Relaxed structures: ZrTiSnS6

In ZrTiSnS6, every Ti atom was replaced by V, Nb, Mo or W. Each began in the structure of ZrTiSnS6, and the atoms and the lattice relaxed within its symmetry.

ZrTiSnS6 (P3m1), relaxed in rev-vdW-DF2 (VASP):
{"group": "P3m1", "cell": {"a": 3.587, "c": 17.331}, "sites": [["S", "1b", "1/3", "2/3", 0.0842], ["S", "1b", "1/3", "2/3", 0.4238], ["S", "1b", "1/3", "2/3", 0.743], ["S", "1c", "2/3", "1/3", 0.2516], ["S", "1c", "2/3", "1/3", 0.5883], ["S", "1c", "2/3", "1/3", 0.9092], ["Sn", "1a", 0, 0, 0.9967], ["Ti", "1a", 0, 0, 0.6656], ["Zr", "1a", 0, 0, 0.3377]]}

ZrVSnS6 (P3m1), spin-polarized, unstable to distortion according to a learned potential, relaxed in r2SCAN+rVV10 (VASP):
{"group": "P3m1", "cell": {"a": 3.562, "c": 17.327}, "sites": [["S", "1b", "1/3", "2/3", 0.081], ["S", "1b", "1/3", "2/3", 0.4258], ["S", "1b", "1/3", "2/3", 0.7407], ["S", "1c", "2/3", "1/3", 0.2533], ["S", "1c", "2/3", "1/3", 0.5912], ["S", "1c", "2/3", "1/3", 0.908], ["Sn", "1a", 0, 0, 0.9944], ["V", "1a", 0, 0, 0.666], ["Zr", "1a", 0, 0, 0.3396]]}

ZrNbSnS6 (P3m1), relaxed in r2SCAN+rVV10 (VASP):
{"group": "P3m1", "cell": {"a": 3.575, "c": 17.657}, "sites": [["Nb", "1a", 0, 0, 0.6664], ["S", "1b", "1/3", "2/3", 0.0822], ["S", "1b", "1/3", "2/3", 0.4204], ["S", "1b", "1/3", "2/3", 0.7479], ["S", "1c", "2/3", "1/3", 0.2517], ["S", "1c", "2/3", "1/3", 0.5848], ["S", "1c", "2/3", "1/3", 0.9129], ["Sn", "1a", 0, 0, 0.9976], ["Zr", "1a", 0, 0, 0.3361]]}

ZrNbSnS6 (P3m1), relaxed in rev-vdW-DF2 (VASP):
{"group": "P3m1", "cell": {"a": 3.567, "c": 17.479}, "sites": [["Nb", "1a", 0, 0, 0.6666], ["S", "1b", "1/3", "2/3", 0.0844], ["S", "1b", "1/3", "2/3", 0.4222], ["S", "1b", "1/3", "2/3", 0.7497], ["S", "1c", "2/3", "1/3", 0.2503], ["S", "1c", "2/3", "1/3", 0.5834], ["S", "1c", "2/3", "1/3", 0.91], ["Sn", "1a", 0, 0, 0.9973], ["Zr", "1a", 0, 0, 0.3362]]}

ZrMoSnS6 (P3m1), unstable to distortion according to a learned potential, relaxed in rev-vdW-DF2 (VASP):
{"group": "P3m1", "cell": {"a": 3.535, "c": 17.331}, "sites": [["Mo", "1a", 0, 0, 0.6661], ["S", "1b", "1/3", "2/3", 0.0838], ["S", "1b", "1/3", "2/3", 0.4262], ["S", "1b", "1/3", "2/3", 0.7473], ["S", "1c", "2/3", "1/3", 0.2512], ["S", "1c", "2/3", "1/3", 0.585], ["S", "1c", "2/3", "1/3", 0.9066], ["Sn", "1a", 0, 0, 0.9953], ["Zr", "1a", 0, 0, 0.3386]]}

ZrWSnS6 (P3m1), unstable to distortion according to a learned potential, relaxed in r2SCAN+rVV10 (VASP):
{"group": "P3m1", "cell": {"a": 3.535, "c": 17.594}, "sites": [["S", "1b", "1/3", "2/3", 0.0821], ["S", "1b", "1/3", "2/3", 0.4236], ["S", "1b", "1/3", "2/3", 0.7449], ["S", "1c", "2/3", "1/3", 0.2522], ["S", "1c", "2/3", "1/3", 0.5868], ["S", "1c", "2/3", "1/3", 0.9106], ["Sn", "1a", 0, 0, 0.9964], ["W", "1a", 0, 0, 0.6658], ["Zr", "1a", 0, 0, 0.3378]]}
